Relaxed structures: Zn8S3Se3Te2

One point defect at a time was put into Zn8S3Se3Te2: S vacancy (site 2 of 3); Zn vacancy (site 4 of 8); Se-on-Te antisite (site 1 of 2). The perfect cell has 48 atoms. Its lattice was held, and the atoms relaxed.

Zn8S3Se3Te2 (P3m1), relaxed in r2SCAN+D3(BJ):
{"group": "P3m1", "cell": {"a": 3.99, "c": 26.155}, "sites": [["S", "1b", "1/3", "2/3", 0.7848], ["S", "1c", "2/3", "1/3", 0.0242], ["S", "1c", "2/3", "1/3", 0.5288], ["Se", "1a", 0, 0, 0.41], ["Se", "1a", 0, 0, 0.9054], ["Se", "1b", "1/3", "2/3", 0.2854], ["Te", "1a", 0, 0, 0.1542], ["Te", "1a", 0, 0, 0.6588], ["Zn", "1a", 0, 0, 0.2541], ["Zn", "1a", 0, 0, 0.5035], ["Zn", "1a", 0, 0, 0.7591], ["Zn", "1a", 0, 0, 0.9989], ["Zn", "1b", "1/3", "2/3", 0.3789], ["Zn", "1b", "1/3", "2/3", 0.8739], ["Zn", "1c", "2/3", "1/3", 0.1126], ["Zn", "1c", "2/3", "1/3", 0.6173]]}

A neutral S vacancy (site 2 of 3) in Zn8S3Se3Te2 (P3m1), 48-atom cell, relaxed in r2SCAN:
{"group": "P31m", "cell": {"a": 6.95, "c": 26.303}, "sites": [["S", "2b", "1/3", "2/3", 0.2128], ["S", "3c", 0, 0.6634, 0.9786], ["S", "3c", 0, 0.666, 0.4674], ["Se", "1a", 0, 0, 0.7144], ["Se", "2b", "1/3", "2/3", 0.7144], ["Se", "3c", 0, 0.3181, 0.0995], ["Se", "3c", 0, 0.3332, 0.5881], ["Te", "3c", 0, 0.3299, 0.3363], ["Te", "3c", 0, 0.3327, 0.8475], ["Zn", "1a", 0, 0, 0.1543], ["Zn", "1a", 0, 0, 0.6205], ["Zn", "2b", "1/3", "2/3", 0.1228], ["Zn", "2b", "1/3", "2/3", 0.6205], ["Zn", "3c", 0, 0.3267, 0.0055], ["Zn", "3c", 0, 0.3331, 0.4943], ["Zn", "3c", 0, 0.3333, 0.7469], ["Zn", "3c", 0, 0.3341, 0.2353], ["Zn", "3c", 0, 0.6651, 0.3787], ["Zn", "3c", 0, 0.6656, 0.8899]]}

A neutral S vacancy (site 2 of 3) in Zn8S3Se3Te2 (P3m1), 48-atom cell, relaxed in PBEsol:
{"group": "P31m", "cell": {"a": 6.903, "c": 26.136}, "sites": [["S", "2b", "1/3", "2/3", 0.213], ["S", "3c", 0, 0.663, 0.9791], ["S", "3c", 0, 0.6659, 0.4672], ["Se", "1a", 0, 0, 0.7145], ["Se", "2b", "1/3", "2/3", 0.7145], ["Se", "3c", 0, 0.3162, 0.1], ["Se", "3c", 0, 0.3332, 0.5879], ["Te", "3c", 0, 0.3297, 0.3356], ["Te", "3c", 0, 0.3325, 0.8476], ["Zn", "1a", 0, 0, 0.155], ["Zn", "1a", 0, 0, 0.6204], ["Zn", "2b", "1/3", "2/3", 0.1233], ["Zn", "2b", "1/3", "2/3", 0.6204], ["Zn", "3c", 0, 0.3264, 0.0058], ["Zn", "3c", 0, 0.3298, 0.2346], ["Zn", "3c", 0, 0.3331, 0.4938], ["Zn", "3c", 0, 0.3332, 0.747], ["Zn", "3c", 0, 0.6652, 0.3784], ["Zn", "3c", 0, 0.6654, 0.8903]]}

A neutral S vacancy (site 2 of 3) in Zn8S3Se3Te2 (P3m1), 48-atom cell, relaxed in r2SCAN+D3(BJ):
{"group": "P31m", "cell": {"a": 6.91, "c": 26.155}, "sites": [["S", "2b", "1/3", "2/3", 0.2131], ["S", "3c", 0, 0.6629, 0.9791], ["S", "3c", 0, 0.6659, 0.4672], ["Se", "1a", 0, 0, 0.7144], ["Se", "2b", "1/3", "2/3", 0.7144], ["Se", "3c", 0, 0.3166, 0.1], ["Se", "3c", 0, 0.3332, 0.588], ["Te", "3c", 0, 0.3297, 0.3357], ["Te", "3c", 0, 0.3326, 0.8476], ["Zn", "1a", 0, 0, 0.1551], ["Zn", "1a", 0, 0, 0.6204], ["Zn", "2b", "1/3", "2/3", 0.1232], ["Zn", "2b", "1/3", "2/3", 0.6204], ["Zn", "3c", 0, 0.3263, 0.0058], ["Zn", "3c", 0, 0.328, 0.2346], ["Zn", "3c", 0, 0.333, 0.494], ["Zn", "3c", 0, 0.3333, 0.747], ["Zn", "3c", 0, 0.6653, 0.3784], ["Zn", "3c", 0, 0.6655, 0.8902]]}

A neutral Zn vacancy (site 4 of 8) in Zn8S3Se3Te2 (P3m1), 48-atom cell, spin-polarized, relaxed in r2SCAN:
{"group": "P31m", "cell": {"a": 6.95, "c": 26.303}, "sites": [["S", "3c", 0, 0.3335, 0.4714], ["S", "3c", 0, 0.3534, 0.9772], ["S", "3c", 0, 0.6668, 0.2149], ["Se", "1a", 0, 0, 0.0889], ["Se", "1a", 0, 0, 0.5899], ["Se", "2b", "1/3", "2/3", 0.0958], ["Se", "2b", "1/3", "2/3", 0.5903], ["Se", "3c", 0, 0.6684, 0.7146], ["Te", "1a", 0, 0, 0.3404], ["Te", "1a", 0, 0, 0.8485], ["Te", "2b", "1/3", "2/3", 0.3403], ["Te", "2b", "1/3", "2/3", 0.845], ["Zn", "1a", 0, 0, 0.2366], ["Zn", "1a", 0, 0, 0.4966], ["Zn", "1a", 0, 0, 0.748], ["Zn", "2b", "1/3", "2/3", 0.0008], ["Zn", "2b", "1/3", "2/3", 0.2367], ["Zn", "2b", "1/3", "2/3", 0.4969], ["Zn", "2b", "1/3", "2/3", 0.7452], ["Zn", "3c", 0, 0.3334, 0.3832], ["Zn", "3c", 0, 0.3391, 0.8935], ["Zn", "3c", 0, 0.6674, 0.6213], ["Zn", "3c", 0, 0.6794, 0.1233]]}

A neutral Zn vacancy (site 4 of 8) in Zn8S3Se3Te2 (P3m1), 48-atom cell, spin-polarized, relaxed in PBEsol:
{"group": "P31m", "cell": {"a": 6.903, "c": 26.136}, "sites": [["S", "3c", 0, 0.3336, 0.4713], ["S", "3c", 0, 0.3489, 0.9782], ["S", "3c", 0, 0.6674, 0.2145], ["Se", "1a", 0, 0, 0.0867], ["Se", "1a", 0, 0, 0.5898], ["Se", "2b", "1/3", "2/3", 0.0957], ["Se", "2b", "1/3", "2/3", 0.5902], ["Se", "3c", 0, 0.6684, 0.7149], ["Te", "1a", 0, 0, 0.3401], ["Te", "1a", 0, 0, 0.8486], ["Te", "2b", "1/3", "2/3", 0.3396], ["Te", "2b", "1/3", "2/3", 0.8455], ["Zn", "1a", 0, 0, 0.2368], ["Zn", "1a", 0, 0, 0.4963], ["Zn", "1a", 0, 0, 0.7483], ["Zn", "2b", "1/3", "2/3", 0.0006], ["Zn", "2b", "1/3", "2/3", 0.2362], ["Zn", "2b", "1/3", "2/3", 0.4967], ["Zn", "2b", "1/3", "2/3", 0.7456], ["Zn", "3c", 0, 0.3338, 0.383], ["Zn", "3c", 0, 0.3389, 0.8942], ["Zn", "3c", 0, 0.6674, 0.6214], ["Zn", "3c", 0, 0.681, 0.1231]]}

A neutral Zn vacancy (site 4 of 8) in Zn8S3Se3Te2 (P3m1), 48-atom cell, spin-polarized, relaxed in r2SCAN+D3(BJ):
{"group": "P31m", "cell": {"a": 6.91, "c": 26.155}, "sites": [["S", "3c", 0, 0.3336, 0.4713], ["S", "3c", 0, 0.349, 0.9779], ["S", "3c", 0, 0.6673, 0.2147], ["Se", "1a", 0, 0, 0.0874], ["Se", "1a", 0, 0, 0.5898], ["Se", "2b", "1/3", "2/3", 0.096], ["Se", "2b", "1/3", "2/3", 0.5902], ["Se", "3c", 0, 0.6682, 0.7147], ["Te", "1a", 0, 0, 0.3402], ["Te", "1a", 0, 0, 0.8484], ["Te", "2b", "1/3", "2/3", 0.3399], ["Te", "2b", "1/3", "2/3", 0.8454], ["Zn", "1a", 0, 0, 0.2367], ["Zn", "1a", 0, 0, 0.4965], ["Zn", "1a", 0, 0, 0.748], ["Zn", "2b", "1/3", "2/3", 0.0009], ["Zn", "2b", "1/3", "2/3", 0.2362], ["Zn", "2b", "1/3", "2/3", 0.4968], ["Zn", "2b", "1/3", "2/3", 0.7455], ["Zn", "3c", 0, 0.3337, 0.3831], ["Zn", "3c", 0, 0.3382, 0.894], ["Zn", "3c", 0, 0.6674, 0.6213], ["Zn", "3c", 0, 0.6806, 0.123]]}

A neutral Se-on-Te antisite (site 1 of 2) in Zn8S3Se3Te2 (P3m1), 48-atom cell, relaxed in r2SCAN:
{"group": "P31m", "cell": {"a": 6.95, "c": 26.303}, "sites": [["S", "3c", 0, 0.3302, 0.4688], ["S", "3c", 0, 0.3336, 0.9763], ["S", "3c", 0, 0.6693, 0.2171], ["Se", "1a", 0, 0, 0.0955], ["Se", "1a", 0, 0, 0.3415], ["Se", "1a", 0, 0, 0.5895], ["Se", "2b", "1/3", "2/3", 0.0963], ["Se", "2b", "1/3", "2/3", 0.5881], ["Se", "3c", 0, 0.6663, 0.7139], ["Te", "1a", 0, 0, 0.8459], ["Te", "2b", "1/3", "2/3", 0.3419], ["Te", "2b", "1/3", "2/3", 0.846], ["Zn", "1a", 0, 0, 0.0019], ["Zn", "1a", 0, 0, 0.2459], ["Zn", "1a", 0, 0, 0.4962], ["Zn", "1a", 0, 0, 0.7454], ["Zn", "2b", "1/3", "2/3", 0.0024], ["Zn", "2b", "1/3", "2/3", 0.242], ["Zn", "2b", "1/3", "2/3", 0.4941], ["Zn", "2b", "1/3", "2/3", 0.7456], ["Zn", "3c", 0, 0.3163, 0.3799], ["Zn", "3c", 0, 0.3333, 0.8877], ["Zn", "3c", 0, 0.6656, 0.6201], ["Zn", "3c", 0, 0.6682, 0.1279]]}

A neutral Se-on-Te antisite (site 1 of 2) in Zn8S3Se3Te2 (P3m1), 48-atom cell, relaxed in PBEsol:
{"group": "P31m", "cell": {"a": 6.903, "c": 26.136}, "sites": [["S", "3c", 0, 0.3303, 0.4689], ["S", "3c", 0, 0.3336, 0.9765], ["S", "3c", 0, 0.6692, 0.2173], ["Se", "1a", 0, 0, 0.0955], ["Se", "1a", 0, 0, 0.3412], ["Se", "1a", 0, 0, 0.5894], ["Se", "2b", "1/3", "2/3", 0.0963], ["Se", "2b", "1/3", "2/3", 0.588], ["Se", "3c", 0, 0.6663, 0.7139], ["Te", "1a", 0, 0, 0.8458], ["Te", "2b", "1/3", "2/3", 0.3418], ["Te", "2b", "1/3", "2/3", 0.8459], ["Zn", "1a", 0, 0, 0.0018], ["Zn", "1a", 0, 0, 0.2458], ["Zn", "1a", 0, 0, 0.4961], ["Zn", "1a", 0, 0, 0.7455], ["Zn", "2b", "1/3", "2/3", 0.0024], ["Zn", "2b", "1/3", "2/3", 0.2419], ["Zn", "2b", "1/3", "2/3", 0.4939], ["Zn", "2b", "1/3", "2/3", 0.7457], ["Zn", "3c", 0, 0.3162, 0.38], ["Zn", "3c", 0, 0.3333, 0.8879], ["Zn", "3c", 0, 0.6655, 0.6201], ["Zn", "3c", 0, 0.6682, 0.128]]}

A neutral Se-on-Te antisite (site 1 of 2) in Zn8S3Se3Te2 (P3m1), 48-atom cell, relaxed in r2SCAN+D3(BJ):
{"group": "P31m", "cell": {"a": 6.91, "c": 26.155}, "sites": [["S", "3c", 0, 0.3302, 0.4689], ["S", "3c", 0, 0.3336, 0.9765], ["S", "3c", 0, 0.6694, 0.2172], ["Se", "1a", 0, 0, 0.0955], ["Se", "1a", 0, 0, 0.3413], ["Se", "1a", 0, 0, 0.5895], ["Se", "2b", "1/3", "2/3", 0.0963], ["Se", "2b", "1/3", "2/3", 0.5881], ["Se", "3c", 0, 0.6663, 0.7139], ["Te", "1a", 0, 0, 0.8458], ["Te", "2b", "1/3", "2/3", 0.3418], ["Te", "2b", "1/3", "2/3", 0.8459], ["Zn", "1a", 0, 0, 0.0018], ["Zn", "1a", 0, 0, 0.2459], ["Zn", "1a", 0, 0, 0.4962], ["Zn", "1a", 0, 0, 0.7454], ["Zn", "2b", "1/3", "2/3", 0.0024], ["Zn", "2b", "1/3", "2/3", 0.2419], ["Zn", "2b", "1/3", "2/3", 0.494], ["Zn", "2b", "1/3", "2/3", 0.7456], ["Zn", "3c", 0, 0.3162, 0.38], ["Zn", "3c", 0, 0.3333, 0.8878], ["Zn", "3c", 0, 0.6655, 0.6201], ["Zn", "3c", 0, 0.6683, 0.1279]]}
